Hf3SnSe6Te2 (P2/m)

Hf3SnSe6Te2 was derived from Hf3ZrSe6Te2 (P2/m; itself made from HfSe2 by substitution) by replacing Zr by Sn.

The geometry is from r2SCAN+D3(BJ) (our DFT code, 500 eV cutoff) under symmetry constraints. Values from the hybrid HSE06+D3(BJ) (our DFT code) follow a separate relaxation.

Computing times, on virtual CPUs of a shared AMD EPYC server
Method | k-points | One run
r2SCAN+D3(BJ) (our DFT code) | 5×9×3 | 3.4 min on 2 CPUs
mBEEF (VASP) | 5×9×3 | not given
r2SCAN (VASP) | 5×9×3 | not given
HSE06+D3(BJ) (our DFT code) | 5×9×3 | 63 s on 12 CPUs
One run is the wall time to compute the 12-atom cell from scratch, at fixed geometry with those k-points, plus any analysis of its bands, orbitals and charges, which differs between methods.

HSE06+D3(BJ) (our DFT code): In tests on layered crystals, this functional made a layer's own lattice about 1% too small, and put the layers about 3% too close. HSE06+D3(BJ) tends to make a metal's bands too wide and its moments too large, so a GGA is often nearer to measurement. The density of states is a broadened average over interpolated bands, and can be 20% or more from the value at the Fermi level itself.

The crystal is monoclinic (P2/m). Its primitive cell in JSON:
{"lattice_angstrom": [[6.7079, 0.0, 0.0365], [0.0, 3.7999, 0.0], [0.0695, 0.0, 12.9819]], "species": ["Se", "Se", "Se", "Se", "Se", "Se", "Sn", "Te", "Te", "Hf", "Hf", "Hf"], "fractional": [[0.3303, 0.0, 0.1172], [0.171, 0.5, 0.8829], [0.3401, 0.0, 0.6187], [0.6599, 0.0, 0.3813], [0.829, 0.5, 0.1171], [0.6697, 0.0, 0.8828], [0.0, 0.0, 0.5], [0.1716, 0.5, 0.3577], [0.8284, 0.5, 0.6423], [0.0, 0.0, 0.0], [0.5, 0.5, 0.0], [0.5, 0.5, 0.5]]}

At 0 K, r2SCAN+D3(BJ) finds no imaginary vibration at the zone centre.

Property | Method and value
Formation energy (eV/atom) | r2SCAN+D3(BJ) gives −1.134, HSE06+D3(BJ) gives −1.115
Volume per atom (Å³) | r2SCAN+D3(BJ) gives 27.57, HSE06+D3(BJ) gives 25.71
Density of states within 0.4 eV of E_F (states/eV per atom) | r2SCAN+D3(BJ) gives 0.15, HSE06+D3(BJ) gives 0.11

It has no band gap in r2SCAN+D3(BJ), and the states at the Fermi level are mainly Te p and Se p. It has none in HSE06+D3(BJ) either.